Computed properties of SnGe2Si2 (P1)

SnGe2Si2 was derived from Ge3Si2 (Imm2; itself made from Ge by substitution) by replacing 33.3% of the Ge by Sn in an ordered pattern.

We optimised the atoms and lattice with plane-wave r2SCAN in VASP. We then ran the hybrid HSE06 (VASP) on the result. For comparison we relaxed it with PBEsol (VASP).

Computing times, on virtual CPUs of a shared Intel Xeon server
Method | k-points | One run
r2SCAN (VASP) | 5×5×5 | 17 min on 16 CPUs
PBEsol (VASP) | 5×5×5 | 9.8 min on 16 CPUs
HSE06 (VASP) | 3×3×3 | 1.8 h on 16 CPUs
One run is the wall time to compute the 20-atom cell from scratch, at fixed geometry with those k-points, plus any analysis of its bands, orbitals and charges, which differs between methods.

The crystal is triclinic (P1). Its primitive cell in POSCAR format:
SnGe2Si2
1.0
-4.0726 4.0685 -0.0008
-4.072 -4.0679 -0.0001
-2.0345 -2.0352 14.3671
Si Sn Ge
8 4 8
Direct
0.0142 0.005 0.0056
0.4861 0.4879 0.008
0.5143 0.6946 0.595
0.9855 0.2087 0.5977
0.7259 0.6002 0.3012
0.2742 0.1029 0.2947
0.7427 0.1894 0.0945
0.2576 0.7141 0.0976
0.7511 0.7946 0.9053
0.2492 0.8986 0.6974
0.0067 0.8041 0.3974
0.9936 0.404 0.1981
0.2482 0.2997 0.9062
0.0001 0.5766 0.8013
0.4998 0.1222 0.8015
0.7512 0.4043 0.6967
0.7433 0.012 0.5016
0.2565 0.4844 0.5052
0.4939 0.2981 0.3984
0.506 0.8986 0.1968

At 0 K, the machine-learned potential PET-OMat-S finds no imaginary vibration in a supercell of 80 atoms. In r2SCAN it is unstable against its elements.

Method | Band gap (eV) | Formation energy (eV/atom) | Volume per atom (Å³) | Harmonic-mean hole mass (m_e)
r2SCAN | 0.47 | 0.082 | 23.80 | 0.12
HSE06 | 0.82 | n/a | n/a | n/a
PBEsol | 0.20 | 0.074 | 23.67 | n/a

In r2SCAN the gap is direct in this ordered cell; the valence edge is mainly Ge p, Sn p and Si p.